Relaxed structures: Zr5C4O

In Zr5C4O, every Zr atom was replaced by Sn or Hf. Each began in the structure of Zr5C4O, and the atoms and the lattice relaxed within its symmetry.

Zr5C4O (Immm), relaxed in PBEsol (our DFT code):
{"group": "Immm", "cell": {"a": 3.294, "b": 4.634, "c": 16.492}, "sites": [["C", "4j", 0, 0.5, 0.1975], ["C", "4j", 0, 0.5, 0.4024], ["O", "2d", 0, 0.5, 0], ["Zr", "2a", 0, 0, 0], ["Zr", "4i", 0, 0, 0.1999], ["Zr", "4i", 0, 0, 0.3941]]}

Zr5C4O (Immm), relaxed in AM05 (VASP):
{"group": "Immm", "cell": {"a": 3.292, "b": 4.632, "c": 16.486}, "sites": [["C", "4j", 0, 0.5, 0.1976], ["C", "4j", 0, 0.5, 0.4024], ["O", "2d", 0, 0.5, 0], ["Zr", "2a", 0, 0, 0], ["Zr", "4i", 0, 0, 0.1999], ["Zr", "4i", 0, 0, 0.394]]}

Zr5C4O (Immm), relaxed in OFR2 (VASP):
{"group": "Immm", "cell": {"a": 3.309, "b": 4.656, "c": 16.577}, "sites": [["C", "4j", 0, 0.5, 0.1973], ["C", "4j", 0, 0.5, 0.4026], ["O", "2d", 0, 0.5, 0], ["Zr", "2a", 0, 0, 0], ["Zr", "4i", 0, 0, 0.1999], ["Zr", "4i", 0, 0, 0.3938]]}

Zr5C4O (Immm), relaxed in HSE06 (our DFT code):
{"group": "Immm", "cell": {"a": 3.305, "b": 4.652, "c": 16.575}, "sites": [["C", "4j", 0, 0.5, 0.1972], ["C", "4j", 0, 0.5, 0.4028], ["O", "2d", 0, 0.5, 0], ["Zr", "2a", 0, 0, 0], ["Zr", "4i", 0, 0, 0.1998], ["Zr", "4i", 0, 0, 0.3931]]}

Zr5C4O (Immm), relaxed in LDA (SIESTA):
{"group": "Immm", "cell": {"a": 3.28, "b": 4.613, "c": 16.412}, "sites": [["C", "4j", 0, 0.5, 0.1976], ["C", "4j", 0, 0.5, 0.4023], ["O", "2d", 0, 0.5, 0], ["Zr", "2a", 0, 0, 0], ["Zr", "4i", 0, 0, 0.2], ["Zr", "4i", 0, 0, 0.3944]]}

Sn5C4O (Immm), relaxed in PBEsol (our DFT code):
{"group": "Immm", "cell": {"a": 3.409, "b": 4.704, "c": 17.114}, "sites": [["C", "4j", 0, 0.5, 0.1993], ["C", "4j", 0, 0.5, 0.4063], ["O", "2d", 0, 0.5, 0], ["Sn", "2a", 0, 0, 0], ["Sn", "4i", 0, 0, 0.1998], ["Sn", "4i", 0, 0, 0.3927]]}

Sn5C4O (Immm), relaxed in HSE06 (our DFT code):
{"group": "Immm", "cell": {"a": 3.404, "b": 4.685, "c": 17.13}, "sites": [["C", "4j", 0, 0.5, 0.1991], ["C", "4j", 0, 0.5, 0.4069], ["O", "2d", 0, 0.5, 0], ["Sn", "2a", 0, 0, 0], ["Sn", "4i", 0, 0, 0.1998], ["Sn", "4i", 0, 0, 0.3923]]}

Hf5C4O (Immm), relaxed in AM05 (VASP):
{"group": "Immm", "cell": {"a": 3.249, "b": 4.562, "c": 16.262}, "sites": [["C", "4j", 0, 0.5, 0.198], ["C", "4j", 0, 0.5, 0.4026], ["Hf", "2a", 0, 0, 0], ["Hf", "4i", 0, 0, 0.2], ["Hf", "4i", 0, 0, 0.393], ["O", "2d", 0, 0.5, 0]]}

Hf5C4O (Immm), relaxed in OFR2 (VASP):
{"group": "Immm", "cell": {"a": 3.262, "b": 4.58, "c": 16.337}, "sites": [["C", "4j", 0, 0.5, 0.1978], ["C", "4j", 0, 0.5, 0.4028], ["Hf", "2a", 0, 0, 0], ["Hf", "4i", 0, 0, 0.2], ["Hf", "4i", 0, 0, 0.3928], ["O", "2d", 0, 0.5, 0]]}

Hf5C4O (Immm), relaxed in LDA (SIESTA):
{"group": "Immm", "cell": {"a": 3.233, "b": 4.539, "c": 16.176}, "sites": [["C", "4j", 0, 0.5, 0.198], ["C", "4j", 0, 0.5, 0.4025], ["Hf", "2a", 0, 0, 0], ["Hf", "4i", 0, 0, 0.2], ["Hf", "4i", 0, 0, 0.3932], ["O", "2d", 0, 0.5, 0]]}
